Relaxed structures: ZnMoN2

Biaxial strain was applied to ZnMoN2 in the (10-10) plane. Positive strain is tensile. Indices refer to the conventional cell of the ordered crystal (P63mc). The atoms and the rest of the lattice relaxed, so that the only stress is the imposed one.

ZnMoN2 (P63mc), relaxed in r2SCAN+rVV10:
{"group": "P6_3mc", "cell": {"a": 2.907, "c": 11.394}, "sites": [["Mo", "2b", "1/3", "2/3", 0.2294], ["N", "2b", "1/3", "2/3", 0.6123], ["N", "2b", "1/3", "2/3", 0.8357], ["Zn", "2b", "1/3", "2/3", 0]]}

ZnMoN2 (P63mc), relaxed in HSE06:
{"group": "P6_3mc", "cell": {"a": 2.9, "c": 11.399}, "sites": [["Mo", "2b", "1/3", "2/3", 0.2292], ["N", "2b", "1/3", "2/3", 0.6138], ["N", "2b", "1/3", "2/3", 0.8347], ["Zn", "2b", "1/3", "2/3", 0.9997]]}

ZnMoN2 (P63mc), +1% biaxial strain in the (10-10) plane, relaxed in r2SCAN:
{"group": "Cmc2_1", "cell": {"a": 2.944, "b": 5.021, "c": 11.523}, "sites": [["Mo", "4a", 0, 0.334, 0.7293], ["N", "4a", 0, 0.3322, 0.3352], ["N", "4a", 0, 0.3326, 0.1132], ["Zn", "4a", 0, 0.333, 0.4997]]}

ZnMoN2 (P63mc), +1% biaxial strain in the (10-10) plane, relaxed in PBEsol:
{"group": "Cmc2_1", "cell": {"a": 2.926, "b": 4.99, "c": 11.507}, "sites": [["Mo", "4a", 0, 0.3337, 0.7292], ["N", "4a", 0, 0.3324, 0.3349], ["N", "4a", 0, 0.3327, 0.1141], ["Zn", "4a", 0, 0.3328, 0.4993]]}

ZnMoN2 (P63mc), +1% biaxial strain in the (10-10) plane, relaxed in r2SCAN+rVV10:
{"group": "Cmc2_1", "cell": {"a": 2.936, "b": 5.007, "c": 11.508}, "sites": [["Mo", "4a", 0, 0.334, 0.7293], ["N", "4a", 0, 0.3323, 0.3354], ["N", "4a", 0, 0.3326, 0.113], ["Zn", "4a", 0, 0.3327, 0.4997]]}

ZnMoN2 (P63mc), +1% biaxial strain in the (10-10) plane, relaxed in HSE06:
{"group": "Cmc2_1", "cell": {"a": 2.929, "b": 4.997, "c": 11.513}, "sites": [["Mo", "4a", 0, 0.3339, 0.7292], ["N", "4a", 0, 0.3323, 0.3343], ["N", "4a", 0, 0.3326, 0.1145], ["Zn", "4a", 0, 0.3329, 0.4995]]}

ZnMoN2 (P63mc), +2% biaxial strain in the (10-10) plane, relaxed in r2SCAN:
{"group": "Cmc2_1", "cell": {"a": 2.974, "b": 4.995, "c": 11.637}, "sites": [["Mo", "4a", 0, 0.3341, 0.7707], ["N", "4a", 0, 0.3318, 0.1653], ["N", "4a", 0, 0.3324, 0.3861], ["Zn", "4a", 0, 0.333, 0.0006]]}

ZnMoN2 (P63mc), +2% biaxial strain in the (10-10) plane, relaxed in PBEsol:
{"group": "Cmc2_1", "cell": {"a": 2.955, "b": 4.964, "c": 11.621}, "sites": [["Mo", "4a", 0, 0.3337, 0.7291], ["N", "4a", 0, 0.332, 0.3344], ["N", "4a", 0, 0.3324, 0.1149], ["Zn", "4a", 0, 0.3332, 0.499]]}

ZnMoN2 (P63mc), +2% biaxial strain in the (10-10) plane, relaxed in r2SCAN+rVV10:
{"group": "Cmc2_1", "cell": {"a": 2.965, "b": 4.981, "c": 11.622}, "sites": [["Mo", "4a", 0, 0.3343, 0.7293], ["N", "4a", 0, 0.3316, 0.3349], ["N", "4a", 0, 0.3321, 0.1137], ["Zn", "4a", 0, 0.333, 0.4995]]}

ZnMoN2 (P63mc), +2% biaxial strain in the (10-10) plane, relaxed in HSE06:
{"group": "Cmc2_1", "cell": {"a": 2.958, "b": 4.971, "c": 11.627}, "sites": [["Mo", "4a", 0, 0.3341, 0.7291], ["N", "4a", 0, 0.3319, 0.3339], ["N", "4a", 0, 0.3324, 0.1152], ["Zn", "4a", 0, 0.3329, 0.4992]]}

ZnMoN2 (P63mc), +3% biaxial strain in the (10-10) plane, relaxed in r2SCAN:
{"group": "Cmc2_1", "cell": {"a": 3.003, "b": 4.97, "c": 11.752}, "sites": [["Mo", "4a", 0, 0.3339, 0.7293], ["N", "4a", 0, 0.3319, 0.3342], ["N", "4a", 0, 0.3325, 0.1147], ["Zn", "4a", 0, 0.3343, 0.4992]]}

ZnMoN2 (P63mc), +3% biaxial strain in the (10-10) plane, relaxed in PBEsol:
{"group": "Cmc2_1", "cell": {"a": 2.984, "b": 4.939, "c": 11.735}, "sites": [["Mo", "4a", 0, 0.3331, 0.7709], ["N", "4a", 0, 0.3324, 0.1662], ["N", "4a", 0, 0.3326, 0.3842], ["Zn", "4a", 0, 0.3347, 0.0013]]}

ZnMoN2 (P63mc), +3% biaxial strain in the (10-10) plane, relaxed in r2SCAN+rVV10:
{"group": "Cmc2_1", "cell": {"a": 2.994, "b": 4.956, "c": 11.736}, "sites": [["Mo", "4a", 0, 0.3341, 0.7293], ["N", "4a", 0, 0.3315, 0.3345], ["N", "4a", 0, 0.3321, 0.1145], ["Zn", "4a", 0, 0.334, 0.4992]]}

ZnMoN2 (P63mc), +3% biaxial strain in the (10-10) plane, relaxed in HSE06:
{"group": "Cmc2_1", "cell": {"a": 2.987, "b": 4.948, "c": 11.741}, "sites": [["Mo", "4a", 0, 0.334, 0.7291], ["N", "4a", 0, 0.3318, 0.3334], ["N", "4a", 0, 0.3323, 0.1159], ["Zn", "4a", 0, 0.3342, 0.499]]}

ZnMoN2 (P63mc), +3% biaxial strain in the (10-10) plane, other dimensions held, relaxed in r2SCAN:
{"group": "Cmc2_1", "cell": {"a": 3.003, "b": 5.049, "c": 11.752}, "sites": [["Mo", "4a", 0, 0.3336, 0.7293], ["N", "4a", 0, 0.3326, 0.3339], ["N", "4a", 0, 0.3331, 0.1149], ["Zn", "4a", 0, 0.3349, 0.4993]]}

ZnMoN2 (P63mc), +3% biaxial strain in the (10-10) plane, other dimensions held, relaxed in PBEsol:
{"group": "Cmc2_1", "cell": {"a": 2.984, "b": 5.018, "c": 11.735}, "sites": [["Mo", "4a", 0, 0.3329, 0.7709], ["N", "4a", 0, 0.3331, 0.1666], ["N", "4a", 0, 0.3333, 0.384], ["Zn", "4a", 0, 0.3351, 0.0012]]}

ZnMoN2 (P63mc), +3% biaxial strain in the (10-10) plane, other dimensions held, relaxed in r2SCAN+rVV10:
{"group": "Cmc2_1", "cell": {"a": 2.994, "b": 5.035, "c": 11.736}, "sites": [["Mo", "4a", 0, 0.3337, 0.7293], ["N", "4a", 0, 0.3324, 0.3341], ["N", "4a", 0, 0.3329, 0.1147], ["Zn", "4a", 0, 0.3344, 0.4993]]}

ZnMoN2 (P63mc), +3% biaxial strain in the (10-10) plane, other dimensions held, relaxed in HSE06:
{"group": "Cmc2_1", "cell": {"a": 2.987, "b": 5.024, "c": 11.741}, "sites": [["Mo", "4a", 0, 0.3338, 0.7291], ["N", "4a", 0, 0.3325, 0.3331], ["N", "4a", 0, 0.3329, 0.1161], ["Zn", "4a", 0, 0.3348, 0.4991]]}
